Crystal record: Cd2ZnHgSe2Te2 (Pc)

Cd2ZnHgSe2Te2 was derived from CdHgSeTe (R3m; itself made from HgTe by substitution) by making a 2 + 2 superlattice of Hg and Zn (11-20) planes (on the ordered crystal's own axes).

We optimised the atoms and lattice with plane-wave PBE in VASP, keeping the symmetry. For comparison we relaxed it with the machine-learned potential PET-MAD-S 1.6.

Computing times, on virtual CPUs of a shared server
Method | k-points | One run
PBE (VASP) | 4×4×3 | 3.8 min on 4 CPUs
PET-MAD-S 1.6 | n/a | under 1 s on 1 CPU
One run is the wall time to compute the 16-atom cell from scratch, at fixed geometry with those k-points, plus any analysis of its bands, orbitals and charges, which differs between methods.

Spin-orbit coupling is left out of the properties listed below, though the crystal holds Hg and Te.

Property | Method and value
Band gap (eV) | PBE gives 0.08
Formation energy (eV/atom) | PBE gives −0.455, PET-MAD-S 1.6 gives −0.574
Volume per atom (Å³) | PBE gives 31.37, PET-MAD-S 1.6 gives 30.36
Bulk modulus (GPa) | PET-MAD-S 1.6 gives 44

The PBE gap is so narrow that the bands may be crossed or inverted.

At 0 K, PET-MAD-S 1.6 finds no imaginary vibration at the zone centre.

The crystal is monoclinic (Pc). Its primitive cell in fractional coordinates:
a, b, c = 7.702, 7.726, 8.944 Å; α, β, γ = 90°, 90°, 109.44°
Se 0.8609 0.6221 0.0002
Se 0.8806 0.6238 0.5001
Se 0.8609 0.1221 0.2498
Se 0.8806 0.1238 0.7499
Cd 0.9872 0.9963 0.0027
Cd 0.9852 0.9937 0.4969
Cd 0.9872 0.4963 0.2473
Cd 0.9852 0.4937 0.7531
Te 0.3836 0.1407 0.0154
Te 0.3787 0.1137 0.4869
Te 0.3836 0.6407 0.2346
Te 0.3787 0.6137 0.7631
Zn 0.5188 0.5072 0.0039
Zn 0.5188 0.0072 0.2461
Hg 0.505 0.5025 0.4935
Hg 0.505 0.0025 0.7565